Relaxed structures: Pd2AlSn

A uniaxial stress strained Pd2AlSn along [001]. Positive strain is tensile. Indices refer to the conventional cell of the ordered crystal (P21/c). The atoms and the rest of the lattice relaxed, so that the only stress is the imposed one.

Pd2AlSn (P21/c), relaxed in r2SCAN+D3(BJ)-ATM:
{"group": "P2_1/c", "cell": {"a": 6.999, "b": 6.585, "c": 5.958, "beta": 90.19}, "sites": [["Al", "4e", 0.3837, 0.5532, 0.1853], ["Pd", "4e", 0.1632, 0.6975, 0.4898], ["Pd", "4e", 0.4023, 0.1937, 0.0052], ["Sn", "4e", 0.1242, 0.0887, 0.3031]]}

Pd2AlSn (P21/c), -0.8% uniaxial strain along [001], relaxed in r2SCAN:
{"group": "P2_1/c", "cell": {"a": 7.058, "b": 6.63, "c": 5.924, "beta": 90.16}, "sites": [["Al", "4e", 0.3831, 0.5535, 0.1855], ["Pd", "4e", 0.1634, 0.6987, 0.4902], ["Pd", "4e", 0.4028, 0.1946, 0.0052], ["Sn", "4e", 0.1242, 0.0891, 0.3023]]}

Pd2AlSn (P21/c), -0.8% uniaxial strain along [001], relaxed in PBEsol:
{"group": "P2_1/c", "cell": {"a": 7.013, "b": 6.57, "c": 5.916, "beta": 90.2}, "sites": [["Al", "4e", 0.383, 0.553, 0.1846], ["Pd", "4e", 0.1642, 0.6966, 0.4896], ["Pd", "4e", 0.4027, 0.1933, 0.0059], ["Sn", "4e", 0.1231, 0.091, 0.3026]]}

Pd2AlSn (P21/c), -0.8% uniaxial strain along [001], relaxed in r2SCAN+D3(BJ)-ATM:
{"group": "P2_1/c", "cell": {"a": 7.022, "b": 6.607, "c": 5.909, "beta": 90.2}, "sites": [["Al", "4e", 0.3831, 0.553, 0.1849], ["Pd", "4e", 0.1635, 0.6981, 0.4899], ["Pd", "4e", 0.4027, 0.1942, 0.0053], ["Sn", "4e", 0.124, 0.0891, 0.3028]]}

Pd2AlSn (P21/c), -0.8% uniaxial strain along [001], relaxed in HSE06:
{"group": "P2_1/c", "cell": {"a": 7.025, "b": 6.614, "c": 5.935, "beta": 90.14}, "sites": [["Al", "4e", 0.3831, 0.5539, 0.1872], ["Pd", "4e", 0.1623, 0.6977, 0.4905], ["Pd", "4e", 0.402, 0.1946, 0.0053], ["Sn", "4e", 0.124, 0.0891, 0.3027]]}

Pd2AlSn (P21/c), -1.6% uniaxial strain along [001], relaxed in r2SCAN:
{"group": "P2_1/c", "cell": {"a": 7.08, "b": 6.653, "c": 5.876, "beta": 90.17}, "sites": [["Al", "4e", 0.3826, 0.5533, 0.1852], ["Pd", "4e", 0.1637, 0.6993, 0.4903], ["Pd", "4e", 0.4032, 0.1952, 0.0053], ["Sn", "4e", 0.1239, 0.0895, 0.3019]]}

Pd2AlSn (P21/c), -1.6% uniaxial strain along [001], relaxed in PBEsol:
{"group": "P2_1/c", "cell": {"a": 7.038, "b": 6.591, "c": 5.868, "beta": 90.2}, "sites": [["Al", "4e", 0.3824, 0.5529, 0.1842], ["Pd", "4e", 0.1645, 0.6972, 0.4898], ["Pd", "4e", 0.4031, 0.1937, 0.006], ["Sn", "4e", 0.1229, 0.0915, 0.3023]]}

Pd2AlSn (P21/c), -1.6% uniaxial strain along [001], relaxed in r2SCAN+D3(BJ)-ATM:
{"group": "P2_1/c", "cell": {"a": 7.044, "b": 6.63, "c": 5.862, "beta": 90.21}, "sites": [["Al", "4e", 0.3825, 0.5528, 0.1846], ["Pd", "4e", 0.1639, 0.6987, 0.4901], ["Pd", "4e", 0.4031, 0.1949, 0.0055], ["Sn", "4e", 0.1236, 0.0894, 0.3024]]}

Pd2AlSn (P21/c), -1.6% uniaxial strain along [001], relaxed in HSE06:
{"group": "P2_1/c", "cell": {"a": 7.047, "b": 6.636, "c": 5.887, "beta": 90.14}, "sites": [["Al", "4e", 0.3825, 0.5536, 0.1868], ["Pd", "4e", 0.1627, 0.6982, 0.4907], ["Pd", "4e", 0.4025, 0.1952, 0.0055], ["Sn", "4e", 0.1236, 0.0895, 0.3025]]}

Pd2AlSn (P21/c), -2.4% uniaxial strain along [001], relaxed in r2SCAN:
{"group": "P2_1/c", "cell": {"a": 7.103, "b": 6.677, "c": 5.828, "beta": 90.17}, "sites": [["Al", "4e", 0.382, 0.553, 0.1849], ["Pd", "4e", 0.1641, 0.7001, 0.4905], ["Pd", "4e", 0.4038, 0.196, 0.0055], ["Sn", "4e", 0.1235, 0.0898, 0.3014]]}

Pd2AlSn (P21/c), -2.4% uniaxial strain along [001], relaxed in PBEsol:
{"group": "P2_1/c", "cell": {"a": 7.058, "b": 6.618, "c": 5.82, "beta": 90.21}, "sites": [["Al", "4e", 0.382, 0.5525, 0.184], ["Pd", "4e", 0.1651, 0.6981, 0.4901], ["Pd", "4e", 0.4036, 0.1945, 0.0061], ["Sn", "4e", 0.1224, 0.0918, 0.3017]]}

Pd2AlSn (P21/c), -2.4% uniaxial strain along [001], relaxed in r2SCAN+D3(BJ)-ATM:
{"group": "P2_1/c", "cell": {"a": 7.066, "b": 6.655, "c": 5.814, "beta": 90.21}, "sites": [["Al", "4e", 0.3819, 0.5525, 0.1844], ["Pd", "4e", 0.1643, 0.6994, 0.4903], ["Pd", "4e", 0.4036, 0.1957, 0.0057], ["Sn", "4e", 0.1232, 0.0898, 0.3019]]}

Pd2AlSn (P21/c), -2.4% uniaxial strain along [001], relaxed in HSE06:
{"group": "P2_1/c", "cell": {"a": 7.069, "b": 6.661, "c": 5.839, "beta": 90.16}, "sites": [["Al", "4e", 0.3819, 0.5532, 0.1866], ["Pd", "4e", 0.1633, 0.6989, 0.4909], ["Pd", "4e", 0.403, 0.1959, 0.0057], ["Sn", "4e", 0.1231, 0.0899, 0.3019]]}

Pd2AlSn (P21/c), -2.4% uniaxial strain along [001], other dimensions held, relaxed in r2SCAN:
{"group": "P2_1/c", "cell": {"a": 7.036, "b": 6.609, "c": 5.828, "beta": 90.16}, "sites": [["Al", "4e", 0.3822, 0.5527, 0.1838], ["Pd", "4e", 0.1639, 0.6983, 0.4897], ["Pd", "4e", 0.4033, 0.1947, 0.0059], ["Sn", "4e", 0.1235, 0.09, 0.3029]]}

Pd2AlSn (P21/c), -2.4% uniaxial strain along [001], other dimensions held, relaxed in PBEsol:
{"group": "P2_1/c", "cell": {"a": 6.988, "b": 6.551, "c": 5.82, "beta": 90.2}, "sites": [["Al", "4e", 0.3821, 0.5522, 0.1829], ["Pd", "4e", 0.1647, 0.6964, 0.4893], ["Pd", "4e", 0.4032, 0.1933, 0.0065], ["Sn", "4e", 0.1225, 0.0918, 0.3033]]}

Pd2AlSn (P21/c), -2.4% uniaxial strain along [001], other dimensions held, relaxed in r2SCAN+D3(BJ)-ATM:
{"group": "P2_1/c", "cell": {"a": 7.0, "b": 6.586, "c": 5.814, "beta": 90.18}, "sites": [["Al", "4e", 0.3821, 0.5523, 0.1833], ["Pd", "4e", 0.1642, 0.6977, 0.4895], ["Pd", "4e", 0.4032, 0.1944, 0.0061], ["Sn", "4e", 0.1231, 0.0899, 0.3034]]}

Pd2AlSn (P21/c), -2.4% uniaxial strain along [001], other dimensions held, relaxed in HSE06:
{"group": "P2_1/c", "cell": {"a": 7.004, "b": 6.594, "c": 5.839, "beta": 90.14}, "sites": [["Al", "4e", 0.3821, 0.553, 0.1855], ["Pd", "4e", 0.1631, 0.6974, 0.4902], ["Pd", "4e", 0.4026, 0.1947, 0.0061], ["Sn", "4e", 0.1231, 0.09, 0.3033]]}
